Relaxed structures: GaAl3N4

In GaAl3N4, every Al atom was replaced by Sc, Y or In. Each began in the structure of GaAl3N4, and the atoms and the lattice relaxed within its symmetry.

GaSc3N4 (Pm), relaxed in PBEsol (VASP):
{"group": "Pm", "cell": {"a": 4.476, "b": 3.585, "c": 6.318, "beta": 90.02}, "sites": [["Ga", "1b", 0.548, 0.5, 0.163], ["N", "1a", 0.0613, 0, 0.6656], ["N", "1a", 0.5632, 0, 0.3237], ["N", "1b", 0.0716, 0.5, 0.1667], ["N", "1b", 0.5623, 0.5, 0.8451], ["Sc", "1a", 0.057, 0, 0.3281], ["Sc", "1a", 0.5587, 0, 0.6658], ["Sc", "1b", 0.058, 0.5, 0.8419]]}

GaSc3N4 (Pm), relaxed in r2SCAN (VASP):
{"group": "Pm", "cell": {"a": 4.531, "b": 3.601, "c": 6.339, "beta": 90.03}, "sites": [["Ga", "1b", 0.5377, 0.5, 0.1629], ["N", "1a", 0.0626, 0, 0.6657], ["N", "1a", 0.5659, 0, 0.3222], ["N", "1b", 0.0804, 0.5, 0.1668], ["N", "1b", 0.5644, 0.5, 0.8463], ["Sc", "1a", 0.0546, 0, 0.3279], ["Sc", "1a", 0.558, 0, 0.6663], ["Sc", "1b", 0.0566, 0.5, 0.842]]}

GaY3N4 (Pm), relaxed in PBEsol (VASP):
{"group": "Pm", "cell": {"a": 5.006, "b": 3.757, "c": 6.64, "beta": 90.02}, "sites": [["Ga", "1b", 0.5129, 0.5, 0.8418], ["N", "1a", 0.0725, 0, 0.3341], ["N", "1a", 0.5759, 0, 0.6878], ["N", "1b", 0.1266, 0.5, 0.8307], ["N", "1b", 0.5718, 0.5, 0.1437], ["Y", "1a", 0.041, 0, 0.6748], ["Y", "1a", 0.5399, 0, 0.335], ["Y", "1b", 0.0393, 0.5, 0.152]]}

GaY3N4 (Pm), relaxed in r2SCAN (VASP):
{"group": "Pm", "cell": {"a": 5.054, "b": 3.786, "c": 6.667, "beta": 90.02}, "sites": [["Ga", "1b", 0.5099, 0.5, 0.8422], ["N", "1a", 0.0725, 0, 0.3338], ["N", "1a", 0.5764, 0, 0.6891], ["N", "1b", 0.1275, 0.5, 0.8305], ["N", "1b", 0.5724, 0.5, 0.1428], ["Y", "1a", 0.041, 0, 0.6752], ["Y", "1a", 0.5405, 0, 0.3343], ["Y", "1b", 0.0398, 0.5, 0.1521]]}
